Relaxed structures: ZrSn2S6

In ZrSn2S6, every S atom was replaced by Se or Te. Each began in the structure of ZrSn2S6, and the atoms and the lattice relaxed within its symmetry.

ZrSn2S6 (P-31c), relaxed in r2SCAN+D3(BJ) (VASP):
{"group": "P-31c", "cell": {"a": 6.366, "c": 11.896}, "sites": [["S", "12i", 0.0036, 0.3335, 0.8725], ["Sn", "2a", 0, 0, 0.25], ["Sn", "2d", "1/3", "2/3", 0.75], ["Zr", "2c", "1/3", "2/3", 0.25]]}

ZrSn2Te6 (P-31c), relaxed in rev-vdW-DF2 (VASP):
{"group": "P-31c", "cell": {"a": 7.375, "c": 12.077}, "sites": [["Sn", "2a", 0, 0, 0.25], ["Sn", "2d", "1/3", "2/3", 0.75], ["Te", "12i", 0.0162, 0.3526, 0.3925], ["Zr", "2c", "1/3", "2/3", 0.25]]}

ZrSn2Se6 (P-31c), held on the lattice of ZrSn2S6, relaxed in r2SCAN+D3(BJ) (VASP):
{"group": "P-31c", "cell": {"a": 6.366, "c": 11.897}, "sites": [["Se", "12i", 0.0009, 0.334, 0.8859], ["Sn", "2a", 0, 0, 0.25], ["Sn", "2d", "1/3", "2/3", 0.75], ["Zr", "2c", "1/3", "2/3", 0.25]]}

ZrSn2Se6 (P-31c), held on the lattice of ZrSn2S6, relaxed in rev-vdW-DF2 (VASP):
{"group": "P-31c", "cell": {"a": 6.392, "c": 11.793}, "sites": [["Se", "12i", 0.0028, 0.3374, 0.39], ["Sn", "2a", 0, 0, 0.25], ["Sn", "2d", "1/3", "2/3", 0.75], ["Zr", "2c", "1/3", "2/3", 0.25]]}
